Triclinic C28H14I2N4 from first principles

This crystal was modelled from C28H14Cl2N4 (P-1) by replacing Cl by I.

How was it computed?
The geometry is from r2SCAN+D3(BJ) (our DFT code, 500 eV cutoff) under symmetry constraints. Single-point runs followed with the hybrid HSE06+D3(BJ) (our DFT code).

Computing times, on virtual CPUs of a shared AMD EPYC server
Method | k-points | One run
r2SCAN+D3(BJ) (our DFT code) | 3×3×3 | 91 s on 2 CPUs
r2SCAN+D3(BJ) (VASP) | 3×3×3 | not given
r2SCAN-L (VASP) | 3×3×3 | not given
HSE06+D3(BJ) (our DFT code) | 2×2×2 | 2.1 min on 2 CPUs
M06-SX (VASP) | 2×2×2 | not given
One run is the wall time to compute the 48-atom cell from scratch, at fixed geometry with those k-points, plus any analysis of its bands, orbitals and charges, which differs between methods.

Spin-orbit coupling is left out of the properties listed below, though the crystal holds I. The formation energy's elemental references include diamond-cubic C and the I2 molecule.

What does the calculation predict?
Property | Method and value
Band gap (eV) | r2SCAN+D3(BJ) gives 0.09, HSE06+D3(BJ) gives 0.25
Formation energy (eV/atom) | r2SCAN+D3(BJ) gives 0.053
Volume per atom (Å³) | r2SCAN+D3(BJ) gives 11.09

GLLB-SC in the program GPAW has no result, as it needs a gap in the underlying bands, and they have none.

What is known of its stability?
At 0 K, rVV10 in our DFT code finds no imaginary vibration at the zone centre. In r2SCAN+D3(BJ) it is unstable against its elements.

Where are the atoms?
Triclinic, P-1 (No. 2), with a = 7.424 Å, b = 8.136 Å, c = 9.633 Å, α = 68.0°, β = 81.3°, γ = 89.8°
H 2i (0.342, 0.794, 0.004), 2i (0.221, 0.513, 0.003), 2i (0.033, 0.239, 0.128), 2i (0.834, 0.030, 0.353), 2i (0.766, 0.090, 0.585), 2i (0.275, 0.865, 0.231), 2i (0.387, 0.201, 0.527)
C 2i (0.256, 0.702, 0.104), 2i (0.188, 0.545, 0.103), 2i (0.076, 0.425, 0.232), 2i (0.002, 0.266, 0.230), 2i (0.891, 0.150, 0.356), 2i (0.147, 0.814, 0.512), 2i (0.075, 0.661, 0.504), 2i (0.038, 0.463, 0.366), 2i (0.112, 0.623, 0.366), 2i (0.218, 0.741, 0.234), 2i (0.434, 0.331, 0.518), 2i (0.411, 0.377, 0.641), 2i (0.523, 0.450, 0.371), 2i (0.485, 0.256, 0.256)
N 2i (0.545, 0.410, 0.249), 2i (0.437, 0.124, 0.248)
I 2i (0.276, 0.201, 0.850)